Computed properties of InAlSe3 (R32)

This crystal was modelled from GaAlO3 (R32; itself made from Al2O3 by substitution) by replacing O by Se, then replacing Ga by In.

How was it computed?
We optimised the atoms and lattice with plane-wave PBE in VASP, keeping the symmetry. We then ran SCAN (GPAW) on the result. For comparison we relaxed it with the machine-learned potential MACE-MPA-0.

Computing times, on virtual CPUs of a shared server
Method | k-points | One run
PBE (VASP) | 5×5×5 | not given
SCAN (GPAW) | 5×5×5 | 5 min on 4 CPUs
HSEsol (VASP) | 3×3×3 | not given
MACE-MPA-0 | n/a | under 1 s on 1 CPU
One run is the wall time to compute the 10-atom cell from scratch, at fixed geometry with those k-points, plus any analysis of its bands, orbitals and charges, which differs between methods.

Where are the atoms?
The crystal is trigonal (R32). Its primitive cell in POSCAR format:
InAlSe3
1.0
3.3781 1.9504 6.0302
-3.3781 1.9504 6.0302
0 -3.9007 6.0302
Se Al In
6 2 2
Direct
0.678 0.322 0
0.219 0.5 0.781
0.322 0 0.678
0 0.678 0.322
0.5 0.781 0.219
0.781 0.219 0.5
0.3985 0.3985 0.3985
0.6015 0.6015 0.6015
0.8976 0.8976 0.8976
0.1024 0.1024 0.1024

Al has 6 Se at 2.58 to 2.64 Å; In has 6 Se at 2.71 to 2.86 Å.

What does the calculation predict?
Property | Method and value
Band gap (eV) | PBE gives 0.00, SCAN gives 0.38
Formation energy (eV/atom) | PBE gives −0.604, MACE-MPA-0 gives −0.583
Volume per atom (Å³) | PBE gives 23.84, MACE-MPA-0 gives 23.65
Bulk modulus (GPa) | PBE gives 64, MACE-MPA-0 gives 61
Shear modulus (GPa) | MACE-MPA-0 gives 19
Debye temperature from elasticity (K) | MACE-MPA-0 gives 219

It has no band gap in PBE.

What is known of its stability?
At 0 K, PBE finds no imaginary vibration at the zone centre.